Relaxed structures: NbW

Biaxial strain was applied to NbW in the (110) plane. Positive strain is tensile. The atoms and the rest of the lattice relaxed, so that the only stress is the imposed one.

NbW (I41/amd), -1% biaxial strain in the (110) plane, relaxed in PBE (VASP):
{"group": "Fddd", "origin": 2, "cell": {"a": 6.409, "b": 9.056, "c": 9.253}, "sites": [["Nb", "16c", 0, 0, 0], ["W", "16d", 0, 0, 0.5]]}

NbW (I41/amd), -2% biaxial strain in the (110) plane, relaxed in PBE (VASP):
{"group": "Fddd", "origin": 2, "cell": {"a": 6.344, "b": 8.964, "c": 9.357}, "sites": [["Nb", "16c", 0, 0, 0], ["W", "16d", 0, 0, 0.5]]}

NbW (I41/amd), -3% biaxial strain in the (110) plane, relaxed in PBE (VASP):
{"group": "Fddd", "origin": 2, "cell": {"a": 6.28, "b": 8.873, "c": 9.457}, "sites": [["Nb", "16d", 0, 0, 0.5], ["W", "16c", 0, 0, 0]]}

NbW (I41/amd), -3% biaxial strain in the (110) plane, other dimensions held, relaxed in PBE (VASP):
{"group": "Fddd", "origin": 2, "cell": {"a": 6.28, "b": 8.873, "c": 9.147}, "sites": [["Nb", "16d", 0, 0, 0.5], ["W", "16c", 0, 0, 0]]}
